Relaxed structures: ZnGa2O4

In ZnGa2O4, one Zn atom in 4 was replaced by Ti, W or Ir. All runs used one cell of 28 atoms, in which the atoms and the lattice relaxed.

Ti substituting for Zn in ZnGa2O4 (Fd-3m), 1 in 4, spin-polarized, relaxed in r2SCAN:
{"group": "P-4m2", "cell": {"a": 5.918, "c": 8.406}, "sites": [["Ga", "4j", 0, 0.2519, 0.3779], ["Ga", "4k", 0.2522, 0.5, 0.1276], ["O", "4j", 0, 0.2257, 0.6137], ["O", "4j", 0, 0.2773, 0.1412], ["O", "4k", 0.2274, 0.5, 0.3646], ["O", "4k", 0.2718, 0.5, 0.8879], ["Ti", "1a", 0, 0, 0], ["Zn", "1c", 0.5, 0.5, 0.5], ["Zn", "2g", 0, 0.5, 0.748]]}

Ti substituting for Zn in ZnGa2O4 (Fd-3m), 1 in 4, spin-polarized, relaxed in PBEsol:
{"group": "P-4m2", "cell": {"a": 5.943, "c": 8.395}, "sites": [["Ga", "4j", 0, 0.2511, 0.3778], ["Ga", "4k", 0.2539, 0.5, 0.1263], ["O", "4j", 0, 0.2254, 0.6149], ["O", "4j", 0, 0.2713, 0.1339], ["O", "4k", 0.2259, 0.5, 0.3623], ["O", "4k", 0.2715, 0.5, 0.8874], ["Ti", "1a", 0, 0, 0], ["Zn", "1c", 0.5, 0.5, 0.5], ["Zn", "2g", 0, 0.5, 0.7478]]}

W substituting for Zn in ZnGa2O4 (Fd-3m), 1 in 4, spin-polarized, relaxed in r2SCAN:
{"group": "P-4m2", "cell": {"a": 6.017, "c": 8.266}, "sites": [["Ga", "4j", 0, 0.2519, 0.3787], ["Ga", "4k", 0.2562, 0.5, 0.1272], ["O", "4j", 0, 0.2219, 0.6174], ["O", "4j", 0, 0.2871, 0.1314], ["O", "4k", 0.2229, 0.5, 0.366], ["O", "4k", 0.2765, 0.5, 0.8849], ["W", "1a", 0, 0, 0], ["Zn", "1c", 0.5, 0.5, 0.5], ["Zn", "2g", 0, 0.5, 0.7507]]}

W substituting for Zn in ZnGa2O4 (Fd-3m), 1 in 4, spin-polarized, relaxed in PBEsol:
{"group": "P-4m2", "cell": {"a": 5.978, "c": 8.421}, "sites": [["Ga", "4j", 0, 0.2522, 0.3805], ["Ga", "4k", 0.2572, 0.5, 0.1281], ["O", "4j", 0, 0.2246, 0.6157], ["O", "4j", 0, 0.2767, 0.1363], ["O", "4k", 0.2257, 0.5, 0.3638], ["O", "4k", 0.2726, 0.5, 0.8878], ["W", "1a", 0, 0, 0], ["Zn", "1c", 0.5, 0.5, 0.5], ["Zn", "2g", 0, 0.5, 0.7502]]}

Ir substituting for Zn in ZnGa2O4 (Fd-3m), 1 in 4, spin-polarized, relaxed in r2SCAN:
{"group": "P-4m2", "cell": {"a": 5.932, "c": 8.41}, "sites": [["Ga", "4j", 0, 0.2523, 0.3794], ["Ga", "4k", 0.2535, 0.5, 0.1287], ["Ir", "1a", 0, 0, 0], ["O", "4j", 0, 0.226, 0.6138], ["O", "4j", 0, 0.2856, 0.1469], ["O", "4k", 0.2283, 0.5, 0.3668], ["O", "4k", 0.2732, 0.5, 0.888], ["Zn", "1c", 0.5, 0.5, 0.5], ["Zn", "2g", 0, 0.5, 0.751]]}

Ir substituting for Zn in ZnGa2O4 (Fd-3m), 1 in 4, spin-polarized, relaxed in PBEsol:
{"group": "P-4m2", "cell": {"a": 5.938, "c": 8.414}, "sites": [["Ga", "4j", 0, 0.252, 0.3792], ["Ga", "4k", 0.2537, 0.5, 0.1282], ["Ir", "1a", 0, 0, 0], ["O", "4j", 0, 0.2266, 0.6143], ["O", "4j", 0, 0.2837, 0.1452], ["O", "4k", 0.2286, 0.5, 0.3665], ["O", "4k", 0.2727, 0.5, 0.8878], ["Zn", "1c", 0.5, 0.5, 0.5], ["Zn", "2g", 0, 0.5, 0.7517]]}
